Computed properties of Cu3Zn2Al (P4/mmm)

Cu3Zn2Al was built from Ni3Zn2Al (P4/mmm; itself made from NiZn by substitution) by replacing Ni by Cu.

PBE: plane-wave DFT (Quantum ESPRESSO), gave the structure
PET-OMat-S: machine-learned potential, relaxed for itself

Computing times, on virtual CPUs of a shared server
Method | k-points | One run
PBE (Quantum ESPRESSO) | 14×14×4 | 99 s on 6 CPUs
PET-OMat-S | n/a | under 1 s on 1 CPU
One run is the wall time to compute the 6-atom cell from scratch, at fixed geometry with those k-points, plus any analysis of its bands, orbitals and charges, which differs between methods.

The density of states is a broadened average over interpolated bands, and can be 20% or more from the value at the Fermi level itself.

The crystal is tetragonal (P4/mmm). Its primitive cell in extended XYZ format, in Å:
6
Lattice="2.9813 0 0 0 2.9813 0 0 0 8.7921" pbc="T T T"
Al 1.491 1.491 4.396
Cu 0 0 5.855
Cu 0 0 0
Cu 0 0 2.937
Zn 1.491 1.491 7.341
Zn 1.491 1.491 1.451

Property | PBE | PET-OMat-S
Formation energy (eV/atom) | −0.135 | −0.141
Volume per atom (Å³) | 13.02 | 13.01
Bulk modulus (GPa) | n/a | 117
Density of states at E_F (states/eV per atom) | 0.24 | n/a

It has no band gap in PBE, and the states at the Fermi level are mainly Cu p and Cu d.

At 0 K, PET-OMat-S finds a vibration that is very soft or unstable.